Relaxed structures: Ta2RuCo5

In Ta2RuCo5, one Ru atom in 4 was replaced by Ni, Pd or Ag. All runs used one cell of 32 atoms, in which the atoms and the lattice relaxed.

Ta2RuCo5 (Cmmm), relaxed in HSE12s:
{"group": "Cmmm", "cell": {"a": 7.268, "b": 7.303, "c": 3.619}, "sites": [["Co", "2d", 0, 0, 0.5], ["Co", "4f", 0.25, 0.25, 0.5], ["Co", "4i", 0, 0.2432, 0], ["Ru", "2c", 0, 0.5, 0.5], ["Ta", "4g", 0.2478, 0, 0]]}

Ni substituting for Ru in Ta2RuCo5 (Cmmm), 1 in 4, relaxed in r2SCAN:
{"group": "Fmmm", "cell": {"a": 7.284, "b": 14.567, "c": 14.571}, "sites": [["Co", "8h", 0, 0.2492, 0.5], ["Co", "8i", 0, 0, 0.2507], ["Co", "16k", 0.25, 0.1225, 0.25], ["Co", "16m", 0, 0.1235, 0.1231], ["Co", "16m", 0, 0.1242, 0.3749], ["Co", "16o", 0.2453, 0.1255, 0], ["Ni", "4a", 0, 0, 0], ["Ru", "4b", 0, 0, 0.5], ["Ru", "8c", 0, 0.25, 0.25], ["Ta", "16j", 0.25, 0.25, 0.1221], ["Ta", "16n", 0.2486, 0, 0.1274]]}

Ni substituting for Ru in Ta2RuCo5 (Cmmm), 1 in 4, relaxed in PBEsol:
{"group": "Fmmm", "cell": {"a": 7.269, "b": 14.481, "c": 14.54}, "sites": [["Co", "8h", 0, 0.2493, 0.5], ["Co", "8i", 0, 0, 0.2507], ["Co", "16k", 0.25, 0.1234, 0.25], ["Co", "16m", 0, 0.124, 0.123], ["Co", "16m", 0, 0.1241, 0.3751], ["Co", "16o", 0.2455, 0.125, 0], ["Ni", "4a", 0, 0, 0], ["Ru", "4b", 0, 0, 0.5], ["Ru", "8c", 0, 0.25, 0.25], ["Ta", "16j", 0.25, 0.25, 0.1215], ["Ta", "16n", 0.2479, 0, 0.1277]]}

Ni substituting for Ru in Ta2RuCo5 (Cmmm), 1 in 4, relaxed in r2SCAN+rVV10:
{"group": "Fmmm", "cell": {"a": 7.264, "b": 14.523, "c": 14.529}, "sites": [["Co", "8h", 0, 0.2491, 0.5], ["Co", "8i", 0, 0, 0.2508], ["Co", "16k", 0.25, 0.1226, 0.25], ["Co", "16m", 0, 0.1235, 0.123], ["Co", "16m", 0, 0.1242, 0.375], ["Co", "16o", 0.2452, 0.1254, 0], ["Ni", "4a", 0, 0, 0], ["Ru", "4b", 0, 0, 0.5], ["Ru", "8c", 0, 0.25, 0.25], ["Ta", "16j", 0.25, 0.25, 0.122], ["Ta", "16n", 0.2485, 0, 0.1274]]}

Ni substituting for Ru in Ta2RuCo5 (Cmmm), 1 in 4, relaxed in HSE06:
{"group": "Fmmm", "cell": {"a": 7.25, "b": 14.524, "c": 14.538}, "sites": [["Co", "8h", 0, 0.2494, 0.5], ["Co", "8i", 0, 0, 0.2505], ["Co", "16j", 0.25, 0.25, 0.1218], ["Co", "16m", 0, 0.123, 0.1231], ["Co", "16m", 0, 0.1249, 0.3757], ["Co", "16n", 0.2452, 0, 0.1259], ["Ni", "4a", 0, 0, 0], ["Ru", "4b", 0, 0, 0.5], ["Ru", "8c", 0, 0.25, 0.25], ["Ta", "16k", 0.25, 0.1229, 0.25], ["Ta", "16o", 0.25, 0.1271, 0.5]]}

Ni substituting for Ru in Ta2RuCo5 (Cmmm), 1 in 4, relaxed in HSE12s:
{"group": "Fmmm", "cell": {"a": 7.243, "b": 14.476, "c": 14.513}, "sites": [["Co", "8h", 0, 0.2495, 0.5], ["Co", "8i", 0, 0, 0.2504], ["Co", "16k", 0.25, 0.1212, 0.25], ["Co", "16m", 0, 0.123, 0.1229], ["Co", "16m", 0, 0.1244, 0.3752], ["Co", "16o", 0.2449, 0.1264, 0], ["Ni", "4a", 0, 0, 0], ["Ru", "4b", 0, 0, 0.5], ["Ru", "8c", 0, 0.25, 0.25], ["Ta", "16j", 0.25, 0.25, 0.1237], ["Ta", "16n", 0.2498, 0, 0.3737]]}

Pd substituting for Ru in Ta2RuCo5 (Cmmm), 1 in 4, relaxed in r2SCAN:
{"group": "Fmmm", "cell": {"a": 7.308, "b": 14.61, "c": 14.645}, "sites": [["Co", "8h", 0, 0.25, 0], ["Co", "8i", 0, 0, 0.2492], ["Co", "16k", 0.25, 0.123, 0.25], ["Co", "16m", 0, 0.1247, 0.1248], ["Co", "16m", 0, 0.1249, 0.3748], ["Co", "16o", 0.2496, 0.127, 0], ["Pd", "4a", 0, 0, 0], ["Ru", "4b", 0, 0, 0.5], ["Ru", "8c", 0, 0.25, 0.25], ["Ta", "16j", 0.25, 0.25, 0.1221], ["Ta", "16n", 0.2451, 0, 0.3702]]}

Pd substituting for Ru in Ta2RuCo5 (Cmmm), 1 in 4, relaxed in PBEsol:
{"group": "Fmmm", "cell": {"a": 7.293, "b": 14.519, "c": 14.612}, "sites": [["Co", "8h", 0, 0.2497, 0.5], ["Co", "8i", 0, 0, 0.2508], ["Co", "16k", 0.25, 0.124, 0.25], ["Co", "16m", 0, 0.1249, 0.1251], ["Co", "16m", 0, 0.1251, 0.3751], ["Co", "16o", 0.25, 0.1265, 0.5], ["Pd", "4b", 0, 0, 0.5], ["Ru", "4a", 0, 0, 0], ["Ru", "8c", 0, 0.25, 0.25], ["Ta", "16j", 0.25, 0.25, 0.1215], ["Ta", "16n", 0.2458, 0, 0.13]]}

Pd substituting for Ru in Ta2RuCo5 (Cmmm), 1 in 4, relaxed in r2SCAN+rVV10:
{"group": "Fmmm", "cell": {"a": 7.287, "b": 14.566, "c": 14.602}, "sites": [["Co", "8h", 0, 0.25, 0.5], ["Co", "8i", 0, 0, 0.2492], ["Co", "16k", 0.25, 0.1231, 0.25], ["Co", "16m", 0, 0.1247, 0.1248], ["Co", "16m", 0, 0.1249, 0.3748], ["Co", "16o", 0.2495, 0.1269, 0], ["Pd", "4a", 0, 0, 0], ["Ru", "4b", 0, 0, 0.5], ["Ru", "8c", 0, 0.25, 0.25], ["Ta", "16j", 0.25, 0.25, 0.122], ["Ta", "16n", 0.2452, 0, 0.3702]]}

Pd substituting for Ru in Ta2RuCo5 (Cmmm), 1 in 4, relaxed in HSE06:
{"group": "Fmmm", "cell": {"a": 7.272, "b": 14.588, "c": 14.597}, "sites": [["Co", "8h", 0, 0.25, 0], ["Co", "8i", 0, 0, 0.2493], ["Co", "16k", 0.25, 0.1222, 0.25], ["Co", "16m", 0, 0.1244, 0.1244], ["Co", "16m", 0, 0.1247, 0.3749], ["Co", "16o", 0.2487, 0.1274, 0], ["Pd", "4a", 0, 0, 0], ["Ru", "4b", 0, 0, 0.5], ["Ru", "8c", 0, 0.25, 0.25], ["Ta", "16j", 0.25, 0.25, 0.123], ["Ta", "16n", 0.2441, 0, 0.3706]]}

Pd substituting for Ru in Ta2RuCo5 (Cmmm), 1 in 4, relaxed in HSE12s:
{"group": "Fmmm", "cell": {"a": 7.265, "b": 14.526, "c": 14.586}, "sites": [["Co", "8h", 0, 0.25, 0], ["Co", "8i", 0, 0, 0.2492], ["Co", "16k", 0.25, 0.1216, 0.25], ["Co", "16m", 0, 0.1243, 0.1244], ["Co", "16m", 0, 0.1248, 0.375], ["Co", "16o", 0.2483, 0.1279, 0], ["Pd", "4a", 0, 0, 0], ["Ru", "4b", 0, 0, 0.5], ["Ru", "8c", 0, 0.25, 0.25], ["Ta", "16j", 0.25, 0.25, 0.1239], ["Ta", "16n", 0.2437, 0, 0.3713]]}

Ag substituting for Ru in Ta2RuCo5 (Cmmm), 1 in 4, relaxed in r2SCAN:
{"group": "Fmmm", "cell": {"a": 7.33, "b": 14.58, "c": 14.699}, "sites": [["Ag", "4a", 0, 0, 0], ["Co", "8h", 0, 0.2491, 0], ["Co", "8i", 0, 0, 0.2481], ["Co", "16k", 0.25, 0.1234, 0.25], ["Co", "16m", 0, 0.1247, 0.1255], ["Co", "16m", 0, 0.1254, 0.3747], ["Co", "16o", 0.2486, 0.1276, 0.5], ["Ru", "4b", 0, 0, 0.5], ["Ru", "8c", 0, 0.25, 0.25], ["Ta", "16j", 0.25, 0.25, 0.1221], ["Ta", "16n", 0.2406, 0, 0.3686]]}

Ag substituting for Ru in Ta2RuCo5 (Cmmm), 1 in 4, relaxed in PBEsol:
{"group": "Fmmm", "cell": {"a": 7.315, "b": 14.489, "c": 14.662}, "sites": [["Ag", "4a", 0, 0, 0], ["Co", "8h", 0, 0.2488, 0], ["Co", "8i", 0, 0, 0.2481], ["Co", "16k", 0.25, 0.1244, 0.25], ["Co", "16m", 0, 0.1251, 0.1256], ["Co", "16m", 0, 0.1254, 0.3749], ["Co", "16o", 0.2481, 0.127, 0.5], ["Ru", "4b", 0, 0, 0.5], ["Ru", "8c", 0, 0.25, 0.25], ["Ta", "16j", 0.25, 0.25, 0.1215], ["Ta", "16n", 0.2414, 0, 0.3684]]}

Ag substituting for Ru in Ta2RuCo5 (Cmmm), 1 in 4, relaxed in r2SCAN+rVV10:
{"group": "Fmmm", "cell": {"a": 7.309, "b": 14.535, "c": 14.655}, "sites": [["Ag", "4b", 0, 0, 0.5], ["Co", "8h", 0, 0.2491, 0.5], ["Co", "8i", 0, 0, 0.2519], ["Co", "16k", 0.25, 0.1235, 0.25], ["Co", "16m", 0, 0.1247, 0.3745], ["Co", "16m", 0, 0.1254, 0.1252], ["Co", "16o", 0.2487, 0.1275, 0], ["Ru", "4a", 0, 0, 0], ["Ru", "8c", 0, 0.25, 0.25], ["Ta", "16j", 0.25, 0.25, 0.122], ["Ta", "16n", 0.2409, 0, 0.1314]]}

Ag substituting for Ru in Ta2RuCo5 (Cmmm), 1 in 4, relaxed in HSE06:
{"group": "Fmmm", "cell": {"a": 7.292, "b": 14.558, "c": 14.656}, "sites": [["Ag", "4a", 0, 0, 0], ["Co", "8h", 0, 0.2492, 0], ["Co", "8i", 0, 0, 0.2482], ["Co", "16k", 0.25, 0.1224, 0.25], ["Co", "16m", 0, 0.1241, 0.125], ["Co", "16m", 0, 0.1251, 0.3747], ["Co", "16o", 0.2495, 0.1284, 0.5], ["Ru", "4b", 0, 0, 0.5], ["Ru", "8c", 0, 0.25, 0.25], ["Ta", "16j", 0.25, 0.25, 0.1232], ["Ta", "16n", 0.2394, 0, 0.369]]}

Ag substituting for Ru in Ta2RuCo5 (Cmmm), 1 in 4, relaxed in HSE12s:
{"group": "Fmmm", "cell": {"a": 7.276, "b": 14.519, "c": 14.649}, "sites": [["Ag", "4a", 0, 0, 0], ["Co", "8h", 0, 0.2495, 0], ["Co", "8i", 0, 0, 0.2478], ["Co", "16k", 0.25, 0.1219, 0.25], ["Co", "16m", 0, 0.1234, 0.1252], ["Co", "16m", 0, 0.1252, 0.3746], ["Co", "16o", 0.2495, 0.1296, 0.5], ["Ru", "4b", 0, 0, 0.5], ["Ru", "8c", 0, 0.25, 0.25], ["Ta", "16j", 0.25, 0.25, 0.1243], ["Ta", "16n", 0.2387, 0, 0.3695]]}
